Relaxed structures: ZnGaAlO4

One point defect at a time was put into ZnGaAlO4: Al vacancy; Zn-on-Al antisite. The perfect cell has 28 atoms. Its lattice was held, and the atoms relaxed.

A neutral Al vacancy in ZnGaAlO4 (Imma), 28-atom cell, spin-polarized, relaxed in r2SCAN (VASP):
{"group": "P2/m", "cell": {"a": 5.765, "b": 5.845, "c": 8.232, "beta": 90.0}, "sites": [["Al", "1c", 0, 0, 0.5], ["Al", "1e", 0.5, 0.5, 0], ["Al", "1g", 0.5, 0, 0.5], ["Ga", "4o", 0.2502, 0.251, 0.2481], ["O", "2m", 0.0213, 0, 0.2667], ["O", "2m", 0.4802, 0, 0.2735], ["O", "2n", 0.0307, 0.5, 0.252], ["O", "2n", 0.4826, 0.5, 0.2349], ["O", "4o", 0.249, 0.2173, 0.4931], ["O", "4o", 0.2883, 0.2605, 0.011], ["Zn", "2m", 0.2508, 0, 0.8687], ["Zn", "2n", 0.2499, 0.5, 0.6233]]}

A neutral Al vacancy in ZnGaAlO4 (Imma), 28-atom cell, spin-polarized, relaxed in PBEsol (VASP):
{"group": "P2/m", "cell": {"a": 5.774, "b": 5.849, "c": 8.243, "beta": 90.0}, "sites": [["Al", "1c", 0, 0, 0.5], ["Al", "1e", 0.5, 0.5, 0], ["Al", "1g", 0.5, 0, 0.5], ["Ga", "4o", 0.2478, 0.2519, 0.2472], ["O", "2m", 0.0191, 0, 0.2663], ["O", "2m", 0.4796, 0, 0.2721], ["O", "2n", 0.0303, 0.5, 0.2532], ["O", "2n", 0.4833, 0.5, 0.2354], ["O", "4o", 0.2494, 0.2174, 0.4931], ["O", "4o", 0.2857, 0.2611, 0.0113], ["Zn", "2m", 0.2519, 0, 0.8708], ["Zn", "2n", 0.249, 0.5, 0.6226]]}

A neutral Zn-on-Al antisite in ZnGaAlO4 (Imma), 28-atom cell, spin-polarized, relaxed in r2SCAN (VASP):
{"group": "P2/m", "cell": {"a": 5.765, "b": 5.845, "c": 8.232, "beta": 90.0}, "sites": [["Al", "1c", 0, 0, 0.5], ["Al", "1e", 0.5, 0.5, 0], ["Al", "1g", 0.5, 0, 0.5], ["Ga", "4o", 0.2535, 0.2499, 0.2516], ["O", "2m", 0.0211, 0, 0.2679], ["O", "2m", 0.4822, 0, 0.2707], ["O", "2n", 0.0278, 0.5, 0.2463], ["O", "2n", 0.4842, 0.5, 0.2332], ["O", "4o", 0.2505, 0.2172, 0.4925], ["O", "4o", 0.2656, 0.2718, 0.0116], ["Zn", "1b", 0, 0.5, 0], ["Zn", "2m", 0.2497, 0, 0.8742], ["Zn", "2n", 0.2499, 0.5, 0.6205]]}

A neutral Zn-on-Al antisite in ZnGaAlO4 (Imma), 28-atom cell, spin-polarized, relaxed in PBEsol (VASP):
{"group": "P2/m", "cell": {"a": 5.774, "b": 5.849, "c": 8.243, "beta": 90.0}, "sites": [["Al", "1c", 0, 0, 0.5], ["Al", "1e", 0.5, 0.5, 0], ["Al", "1g", 0.5, 0, 0.5], ["Ga", "4o", 0.2531, 0.2501, 0.2515], ["O", "2m", 0.0207, 0, 0.2676], ["O", "2m", 0.4821, 0, 0.2702], ["O", "2n", 0.0279, 0.5, 0.2468], ["O", "2n", 0.4843, 0.5, 0.2334], ["O", "4o", 0.2506, 0.2177, 0.4928], ["O", "4o", 0.2653, 0.2713, 0.0112], ["Zn", "1b", 0, 0.5, 0], ["Zn", "2m", 0.2496, 0, 0.8741], ["Zn", "2n", 0.2498, 0.5, 0.6209]]}
